Relaxed structures: LaAu

In LaAu, a fraction x of the Au atoms was replaced by Ag. Every composition used one cell of 8 atoms with 4 of these sites, and the atoms and the lattice relaxed.

LaAu (Pnma), relaxed in r2SCAN (VASP):
{"group": "Pnma", "cell": {"a": 7.623, "b": 4.868, "c": 5.938}, "sites": [["Au", "4c", 0.0406, 0.25, 0.6517], ["La", "4c", 0.1874, 0.25, 0.1473]]}

La4AgAu3 (Pm), relaxed in PBEsol (VASP):
{"group": "Pm", "cell": {"a": 5.925, "b": 4.805, "c": 7.477, "beta": 90.05}, "sites": [["Ag", "1b", 0.641, 0.5, 0.0368], ["Au", "1a", 0.1439, 0, 0.4575], ["Au", "1a", 0.3667, 0, 0.9611], ["Au", "1b", 0.8478, 0.5, 0.5415], ["La", "1a", 0.6386, 0, 0.3219], ["La", "1a", 0.8665, 0, 0.8132], ["La", "1b", 0.142, 0.5, 0.1869], ["La", "1b", 0.3535, 0.5, 0.681]]}

La2AgAu (Pmn21), relaxed in PBEsol (VASP):
{"group": "Pmn2_1", "cell": {"a": 4.816, "b": 7.475, "c": 5.945}, "sites": [["Ag", "2a", 0, 0.7103, 0.6376], ["Au", "2a", 0, 0.2105, 0.862], ["La", "2a", 0, 0.0671, 0.3627], ["La", "2a", 0, 0.57, 0.1377]]}

La4Ag3Au (Pm), relaxed in PBEsol (VASP):
{"group": "Pm", "cell": {"a": 5.982, "b": 4.829, "c": 7.469, "beta": 90.08}, "sites": [["Ag", "1a", 0.1254, 0, 0.4606], ["Ag", "1b", 0.6432, 0.5, 0.0408], ["Ag", "1b", 0.8645, 0.5, 0.5363], ["Au", "1a", 0.3666, 0, 0.958], ["La", "1a", 0.6272, 0, 0.3189], ["La", "1a", 0.8676, 0, 0.8243], ["La", "1b", 0.143, 0.5, 0.1762], ["La", "1b", 0.3625, 0.5, 0.6849]]}

LaAg (Pnma), relaxed in r2SCAN (VASP):
{"group": "Pnma", "cell": {"a": 7.739, "b": 4.961, "c": 5.963}, "sites": [["Ag", "4c", 0.0373, 0.25, 0.6317], ["La", "4c", 0.1809, 0.25, 0.1324]]}

LaAg (Pnma), relaxed in PBEsol (VASP):
{"group": "Pnma", "cell": {"a": 7.478, "b": 4.841, "c": 6.005}, "sites": [["Ag", "4c", 0.0396, 0.25, 0.6308], ["La", "4c", 0.1775, 0.25, 0.1327]]}
